Relaxed structures: RbHg2InTe4

Films of RbHg2InTe4 with (010) faces were cut to different thicknesses. Each has the bulk's composition, and bare surfaces. Indices refer to the conventional cell of the ordered crystal (I222). The in-plane lattice was held at the bulk's, and all atoms relaxed.

RbHg2InTe4 (I222), relaxed in HSE06:
{"group": "I222", "cell": {"a": 7.384, "b": 9.083, "c": 9.718}, "sites": [["Hg", "4j", 0, 0.5, 0.1729], ["In", "2c", 0, 0, 0.5], ["Rb", "2a", 0, 0, 0], ["Te", "8k", 0.2177, 0.1804, 0.333]]}

RbHg2InTe4 (I222), relaxed in r2SCAN+D3(BJ)+SOC:
{"group": "I222", "cell": {"a": 7.379, "b": 8.875, "c": 9.249}, "sites": [["Hg", "4j", 0, 0.5, 0.1742], ["In", "2c", 0, 0, 0.5], ["Rb", "2a", 0, 0, 0], ["Te", "8k", 0.2196, 0.1871, 0.3284]]}

The (010) surface of RbHg2InTe4 (I222), 4.4 Å film, relaxed in HSE06:
8
Lattice="9.7025 0 0 0 7.3939 0 0 0 16.3313" pbc="T T F"
Te 7.997 2.103 6.573
Te 1.706 5.291 6.573
Hg 1.688 0 8.166
Hg 8.014 0 8.166
In 0 3.697 8.166
Rb 4.851 3.697 8.166
Te 1.706 2.103 9.759
Te 7.997 5.291 9.759

The (010) surface of RbHg2InTe4 (I222), 4.4 Å film, relaxed in PBEsol:
8
Lattice="9.2275 0 0 0 7.318 0 0 0 16.3313" pbc="T T F"
Te 7.593 2.059 6.529
Te 1.634 5.259 6.529
Hg 1.6 0 8.166
Hg 7.627 0 8.166
In 0 3.659 8.166
Rb 4.614 3.659 8.166
Te 1.634 2.059 9.803
Te 7.593 5.259 9.803

The (010) surface of RbHg2InTe4 (I222), 4.4 Å film, relaxed in r2SCAN:
8
Lattice="9.5109 0 0 0 7.4129 0 0 0 16.3313" pbc="T T F"
Te 7.847 2.09 6.544
Te 1.664 5.323 6.544
Hg 1.634 0 8.166
Hg 7.877 0 8.166
In 0 3.706 8.166
Rb 4.755 3.706 8.166
Te 1.664 2.09 9.787
Te 7.847 5.323 9.787

The (010) surface of RbHg2InTe4 (I222), 4.4 Å film, relaxed in r2SCAN+D3(BJ)+SOC:
8
Lattice="9.252 0 0 0 7.3784 0 0 0 16.3313" pbc="T T F"
Te 7.619 2.063 6.524
Te 1.633 5.315 6.524
Hg 1.62 0 8.166
Hg 7.632 0 8.166
In 0 3.689 8.166
Rb 4.626 3.689 8.166
Te 1.633 2.063 9.807
Te 7.619 5.315 9.807

The (010) surface of RbHg2InTe4 (I222), 8.8 Å film, relaxed in HSE06:
16
Lattice="9.7025 0 0 0 7.3939 0 0 0 20.7265" pbc="T T F"
Te 7.957 2.154 6.408
Te 1.745 5.24 6.408
In 0 3.697 7.968
Hg 8.009 0.115 8.082
Hg 1.694 7.279 8.082
Rb 4.851 3.697 8.284
Te 1.603 2.045 9.628
Te 8.099 5.349 9.628
Te 6.454 1.652 11.099
Te 3.248 5.742 11.099
Rb 0 0 12.443
Hg 3.158 3.582 12.645
Hg 6.545 3.812 12.645
In 4.851 0 12.759
Te 3.106 1.543 14.318
Te 6.597 5.85 14.318

The (010) surface of RbHg2InTe4 (I222), 8.8 Å film, relaxed in PBEsol:
16
Lattice="9.2275 0 0 0 7.318 0 0 0 20.7265" pbc="T T F"
Te 7.603 2.077 6.466
Te 1.625 5.241 6.466
In 0 3.659 8.087
Hg 7.618 0.132 8.245
Rb 4.614 3.659 8.215
Hg 1.61 7.186 8.245
Te 1.587 2.04 9.779
Te 7.641 5.278 9.779
Te 6.201 1.619 10.947
Te 3.027 5.699 10.947
Rb 0 0 12.511
Hg 3.004 3.527 12.482
Hg 6.224 3.791 12.482
In 4.614 0 12.639
Te 2.989 1.582 14.26
Te 6.238 5.736 14.26

The (010) surface of RbHg2InTe4 (I222), 8.8 Å film, relaxed in r2SCAN:
16
Lattice="9.5109 0 0 0 7.4129 0 0 0 20.7265" pbc="T T F"
Te 7.837 2.123 6.418
Te 1.674 5.29 6.418
In 0 3.706 8.022
Hg 7.87 0.106 8.131
Hg 1.641 7.307 8.131
Rb 4.755 3.706 8.234
Te 1.601 2.055 9.692
Te 7.91 5.358 9.692
Te 6.357 1.651 11.034
Te 3.154 5.762 11.034
Rb 0 0 12.492
Hg 3.114 3.601 12.596
Hg 6.396 3.812 12.596
In 4.755 0 12.704
Te 3.081 1.584 14.308
Te 6.429 5.829 14.308

The (010) surface of RbHg2InTe4 (I222), 8.8 Å film, relaxed in r2SCAN+D3(BJ)+SOC:
16
Lattice="9.252 0 0 0 7.3784 0 0 0 20.7265" pbc="T T F"
Te 7.611 2.09 6.418
Te 1.641 5.288 6.418
In 0 3.689 8.038
Hg 7.627 0.103 8.154
Rb 4.626 3.689 8.21
Hg 1.625 7.275 8.154
Te 1.584 2.042 9.72
Te 7.668 5.336 9.72
Te 6.21 1.647 11.006
Te 3.042 5.731 11.006
Rb 0 0 12.517
Hg 3.001 3.586 12.572
Hg 6.251 3.792 12.572
In 4.626 0 12.688
Te 2.985 1.599 14.309
Te 6.267 5.779 14.309

The (010) surface of RbHg2InTe4 (I222), 13.2 Å film, relaxed in HSE06:
24
Lattice="9.7025 0 0 0 7.3939 0 0 0 25.1217" pbc="T T F"
Te 7.974 2.143 6.337
Te 1.728 5.251 6.337
In 0 3.697 7.908
Hg 8.022 0.103 8.012
Hg 1.68 7.291 8.012
Rb 4.851 3.697 8.17
Te 1.594 2.046 9.573
Te 8.108 5.347 9.573
Te 6.492 1.604 10.936
Te 3.21 5.79 10.936
Rb 0 0 12.561
In 4.851 0 12.561
Hg 3.154 3.697 12.561
Hg 6.549 3.697 12.561
Te 3.21 1.604 14.186
Te 6.492 5.79 14.186
Te 8.108 2.046 15.549
Te 1.594 5.347 15.549
Rb 4.851 3.697 16.951
Hg 1.68 0.103 17.11
Hg 8.022 7.291 17.11
In 0 3.697 17.214
Te 1.728 2.143 18.785
Te 7.974 5.251 18.785

The (010) surface of RbHg2InTe4 (I222), 13.2 Å film, relaxed in PBEsol:
24
Lattice="9.2275 0 0 0 7.318 0 0 0 25.1217" pbc="T T F"
Te 7.622 2.065 6.47
Te 1.606 5.253 6.47
In 0 3.659 8.105
Hg 7.63 0.101 8.229
Rb 4.614 3.659 8.184
Hg 1.597 7.217 8.229
Te 1.603 2.052 9.787
Te 7.624 5.266 9.787
Te 6.203 1.598 10.89
Te 3.025 5.72 10.89
Rb 0 0 12.561
In 4.614 0 12.561
Hg 2.992 3.659 12.561
Hg 6.235 3.659 12.561
Te 3.025 1.598 14.231
Te 6.203 5.72 14.231
Te 7.624 2.052 15.335
Te 1.603 5.266 15.335
Hg 1.597 0.101 16.893
Rb 4.614 3.659 16.938
Hg 7.63 7.217 16.893
In 0 3.659 17.016
Te 1.606 2.065 18.651
Te 7.622 5.253 18.651

The (010) surface of RbHg2InTe4 (I222), 13.2 Å film, relaxed in r2SCAN:
24
Lattice="9.5109 0 0 0 7.4129 0 0 0 25.1217" pbc="T T F"
Te 7.849 2.114 6.363
Te 1.662 5.299 6.363
In 0 3.706 7.975
Hg 7.88 0.09 8.07
Hg 1.631 7.323 8.07
Rb 4.755 3.706 8.152
Te 1.598 2.059 9.648
Te 7.913 5.354 9.648
Te 6.373 1.618 10.914
Te 3.138 5.795 10.914
Rb 0 0 12.561
In 4.755 0 12.561
Hg 3.107 3.706 12.561
Hg 6.404 3.706 12.561
Te 3.138 1.618 14.208
Te 6.373 5.795 14.208
Te 7.913 2.059 15.474
Te 1.598 5.354 15.474
Rb 4.755 3.706 16.97
Hg 1.631 0.09 17.052
In 0 3.706 17.147
Hg 7.88 7.323 17.052
Te 1.662 2.114 18.759
Te 7.849 5.299 18.759

The (010) surface of RbHg2InTe4 (I222), 13.2 Å film, relaxed in r2SCAN+D3(BJ)+SOC:
24
Lattice="9.252 0 0 0 7.3784 0 0 0 25.1217" pbc="T T F"
Te 7.626 2.08 6.39
Te 1.626 5.298 6.39
In 0 3.689 8.019
Hg 7.638 0.085 8.12
Hg 1.614 7.294 8.12
Rb 4.626 3.689 8.153
Te 1.583 2.048 9.703
Te 7.669 5.33 9.703
Te 6.222 1.619 10.907
Te 3.03 5.759 10.907
Rb 0 0 12.561
In 4.626 0 12.561
Hg 2.999 3.689 12.561
Hg 6.253 3.689 12.561
Te 3.03 1.619 14.215
Te 6.222 5.759 14.215
Te 7.669 2.048 15.418
Te 1.583 5.33 15.418
Hg 1.614 0.085 17.002
Rb 4.626 3.689 16.968
Hg 7.638 7.294 17.002
In 0 3.689 17.102
Te 1.626 2.08 18.731
Te 7.626 5.298 18.731
